Relaxed structures: GaP

A uniaxial stress strained GaP along [11-20]. Positive strain is tensile. The atoms and the rest of the lattice relaxed, so that the only stress is the imposed one.

GaP (P63mc), relaxed in r2SCAN+D4 (VASP):
{"group": "P6_3mc", "cell": {"a": 3.827, "c": 6.307}, "sites": [["Ga", "2b", "1/3", "2/3", 0], ["P", "2b", "1/3", "2/3", 0.374]]}

GaP (P63mc), relaxed in LDA (CP2K):
{"group": "P6_3mc", "cell": {"a": 3.807, "c": 6.28}, "sites": [["Ga", "2b", "1/3", "2/3", 0.0001], ["P", "2b", "1/3", "2/3", 0.3739]]}

GaP (P63mc), +0.8% uniaxial strain along [11-20], relaxed in PBEsol (VASP):
{"group": "Cmc2_1", "cell": {"a": 3.862, "b": 6.619, "c": 6.308}, "sites": [["Ga", "4a", 0, 0.3334, 0.0002], ["P", "4a", 0, 0.3321, 0.6258]]}

GaP (P63mc), +0.8% uniaxial strain along [11-20], relaxed in PBE (GPAW):
{"group": "Cmc2_1", "cell": {"a": 3.94, "b": 6.754, "c": 6.429}, "sites": [["Ga", "4a", 0, 0.3335, 0.0003], ["P", "4a", 0, 0.3321, 0.6257]]}

GaP (P63mc), +0.8% uniaxial strain along [11-20], relaxed in r2SCAN+D4 (VASP):
{"group": "Cmc2_1", "cell": {"a": 3.858, "b": 6.613, "c": 6.3}, "sites": [["Ga", "4a", 0, 0.3323, 0.0002], ["P", "4a", 0, 0.3331, 0.6258]]}

GaP (P63mc), +0.8% uniaxial strain along [11-20], relaxed in LDA (CP2K):
{"group": "Cmc2_1", "cell": {"a": 3.837, "b": 6.577, "c": 6.273}, "sites": [["Ga", "4a", 0, 0.3335, 0.0001], ["P", "4a", 0, 0.3321, 0.6259]]}

GaP (P63mc), +1.6% uniaxial strain along [11-20], relaxed in PBEsol (VASP):
{"group": "Cmc2_1", "cell": {"a": 3.892, "b": 6.603, "c": 6.301}, "sites": [["Ga", "4a", 0, 0.3335, 0.0005], ["P", "4a", 0, 0.3309, 0.6255]]}

GaP (P63mc), +1.6% uniaxial strain along [11-20], relaxed in PBE (GPAW):
{"group": "Cmc2_1", "cell": {"a": 3.972, "b": 6.737, "c": 6.422}, "sites": [["Ga", "4a", 0, 0.3338, 0.0006], ["P", "4a", 0, 0.3307, 0.6254]]}

GaP (P63mc), +1.6% uniaxial strain along [11-20], relaxed in r2SCAN+D4 (VASP):
{"group": "Cmc2_1", "cell": {"a": 3.889, "b": 6.596, "c": 6.293}, "sites": [["Ga", "4a", 0, 0.3321, 0.0005], ["P", "4a", 0, 0.3321, 0.6255]]}

GaP (P63mc), +1.6% uniaxial strain along [11-20], relaxed in LDA (CP2K):
{"group": "Cmc2_1", "cell": {"a": 3.868, "b": 6.561, "c": 6.267}, "sites": [["Ga", "4a", 0, 0.3336, 0.0004], ["P", "4a", 0, 0.3308, 0.6256]]}

GaP (P63mc), +2.4% uniaxial strain along [11-20], relaxed in PBEsol (VASP):
{"group": "Cmc2_1", "cell": {"a": 3.923, "b": 6.587, "c": 6.294}, "sites": [["Ga", "4a", 0, 0.3337, 0.0007], ["P", "4a", 0, 0.3296, 0.6253]]}

GaP (P63mc), +2.4% uniaxial strain along [11-20], relaxed in PBE (GPAW):
{"group": "Cmc2_1", "cell": {"a": 4.003, "b": 6.721, "c": 6.415}, "sites": [["Ga", "4a", 0, 0.334, 0.0008], ["P", "4a", 0, 0.3294, 0.6252]]}

GaP (P63mc), +2.4% uniaxial strain along [11-20], relaxed in r2SCAN+D4 (VASP):
{"group": "Cmc2_1", "cell": {"a": 3.919, "b": 6.58, "c": 6.287}, "sites": [["Ga", "4a", 0, 0.3321, 0.0007], ["P", "4a", 0, 0.331, 0.6253]]}

GaP (P63mc), +2.4% uniaxial strain along [11-20], relaxed in LDA (CP2K):
{"group": "Cmc2_1", "cell": {"a": 3.898, "b": 6.545, "c": 6.26}, "sites": [["Ga", "4a", 0, 0.3338, 0.0007], ["P", "4a", 0, 0.3295, 0.6253]]}

GaP (P63mc), +2.4% uniaxial strain along [11-20], other dimensions held, relaxed in PBEsol (VASP):
{"group": "Cmc2_1", "cell": {"a": 3.923, "b": 6.635, "c": 6.314}, "sites": [["Ga", "4a", 0, 0.3336, 0.0008], ["P", "4a", 0, 0.3306, 0.6252]]}

GaP (P63mc), +2.4% uniaxial strain along [11-20], other dimensions held, relaxed in PBE (GPAW):
{"group": "Cmc2_1", "cell": {"a": 4.003, "b": 6.771, "c": 6.436}, "sites": [["Ga", "4a", 0, 0.3339, 0.0009], ["P", "4a", 0, 0.3305, 0.6251]]}

GaP (P63mc), +2.4% uniaxial strain along [11-20], other dimensions held, relaxed in r2SCAN+D4 (VASP):
{"group": "Cmc2_1", "cell": {"a": 3.919, "b": 6.63, "c": 6.307}, "sites": [["Ga", "4a", 0, 0.3326, 0.0008], ["P", "4a", 0, 0.3315, 0.6252]]}

GaP (P63mc), +2.4% uniaxial strain along [11-20], other dimensions held, relaxed in LDA (CP2K):
{"group": "Cmc2_1", "cell": {"a": 3.898, "b": 6.593, "c": 6.28}, "sites": [["Ga", "4a", 0, 0.3337, 0.0007], ["P", "4a", 0, 0.3305, 0.6253]]}
